Relaxed structures: Ba2ZrTiN4

In Ba2ZrTiN4, one N atom in 16 (next to 1 Zr) was replaced by C or O. All runs used one cell of 32 atoms, in which the atoms and the lattice relaxed.

C substituting for N (next to 1 Zr) in Ba2ZrTiN4 (P4mm), 1 in 16, spin-polarized, relaxed in r2SCAN (VASP):
{"group": "I4mm", "cell": {"a": 8.129, "c": 16.753}, "sites": [["Ba", "2a", 0, 0, 0.5036], ["Ba", "2a", 0, 0, 0.9988], ["Ba", "4b", 0, 0.5, 0.4995], ["Ba", "8c", 0.248, 0.248, 0.8407], ["C", "2a", 0, 0, 0.3272], ["N", "2a", 0, 0, 0.8227], ["N", "4b", 0, 0.5, 0.3213], ["N", "8c", 0.2489, 0.2489, 0.0094], ["N", "8d", 0, 0.2497, 0.6535], ["N", "8d", 0, 0.2501, 0.1522], ["Ti", "8c", 0.2498, 0.2498, 0.1176], ["Zr", "2a", 0, 0, 0.1981], ["Zr", "2a", 0, 0, 0.7019], ["Zr", "4b", 0, 0.5, 0.2017]]}

C substituting for N (next to 1 Zr) in Ba2ZrTiN4 (P4mm), 1 in 16, spin-polarized, relaxed in PBEsol (VASP):
{"group": "I4mm", "cell": {"a": 8.058, "c": 16.588}, "sites": [["Ba", "2a", 0, 0, 0.5041], ["Ba", "2a", 0, 0, 0.9994], ["Ba", "4b", 0, 0.5, 0.0003], ["Ba", "8c", 0.2484, 0.2484, 0.8415], ["C", "2a", 0, 0, 0.3276], ["N", "2a", 0, 0, 0.8236], ["N", "4b", 0, 0.5, 0.3222], ["N", "8c", 0.2491, 0.2491, 0.0086], ["N", "8d", 0, 0.2497, 0.6528], ["N", "8d", 0, 0.2503, 0.1514], ["Ti", "8c", 0.2498, 0.2498, 0.1178], ["Zr", "2a", 0, 0, 0.1981], ["Zr", "2a", 0, 0, 0.7018], ["Zr", "4b", 0, 0.5, 0.2017]]}

O substituting for N (next to 1 Zr) in Ba2ZrTiN4 (P4mm), 1 in 16, spin-polarized, relaxed in r2SCAN (VASP):
{"group": "I4mm", "cell": {"a": 8.142, "c": 16.435}, "sites": [["Ba", "2a", 0, 0, 0.4989], ["Ba", "2a", 0, 0, 0.9984], ["Ba", "4b", 0, 0.5, 0.4985], ["Ba", "8c", 0.2468, 0.2468, 0.8395], ["N", "2a", 0, 0, 0.8246], ["N", "4b", 0, 0.5, 0.3238], ["N", "8c", 0.2495, 0.2495, 0.5073], ["N", "8d", 0, 0.248, 0.1553], ["N", "8d", 0, 0.2498, 0.6536], ["O", "2a", 0, 0, 0.3237], ["Ti", "8c", 0.2494, 0.2494, 0.6183], ["Zr", "2a", 0, 0, 0.2005], ["Zr", "2a", 0, 0, 0.7014], ["Zr", "4b", 0, 0.5, 0.2016]]}

O substituting for N (next to 1 Zr) in Ba2ZrTiN4 (P4mm), 1 in 16, spin-polarized, relaxed in PBEsol (VASP):
{"group": "I4mm", "cell": {"a": 8.076, "c": 16.254}, "sites": [["Ba", "2a", 0, 0, 0.4998], ["Ba", "2a", 0, 0, 0.9994], ["Ba", "4b", 0, 0.5, 0.4993], ["Ba", "8c", 0.2467, 0.2467, 0.8401], ["N", "2a", 0, 0, 0.8256], ["N", "4b", 0, 0.5, 0.3246], ["N", "8c", 0.2495, 0.2495, 0.5065], ["N", "8d", 0, 0.2481, 0.1544], ["N", "8d", 0, 0.2497, 0.6528], ["O", "2a", 0, 0, 0.3246], ["Ti", "8c", 0.2495, 0.2495, 0.6186], ["Zr", "2a", 0, 0, 0.2006], ["Zr", "2a", 0, 0, 0.7012], ["Zr", "4b", 0, 0.5, 0.2013]]}
